Relaxed structures: SnGe3Se2Te2

In SnGe3Se2Te2, every Sn atom was replaced by Pt or Pb. Each began in the structure of SnGe3Se2Te2, and the atoms and the lattice relaxed within its symmetry.

SnGe3Se2Te2 (C2/m), unstable to distortion according to a learned potential, relaxed in PBEsol (VASP):
{"group": "C2/m", "cell": {"a": 13.701, "b": 4.123, "c": 7.143, "beta": 99.78}, "sites": [["Ge", "2a", 0, 0, 0], ["Ge", "4i", 0.2457, 0.5, 0.2656], ["Se", "4i", 0.1252, 0, 0.363], ["Sn", "2d", 0, 0.5, 0.5], ["Te", "4i", 0.133, 0.5, 0.8877]]}
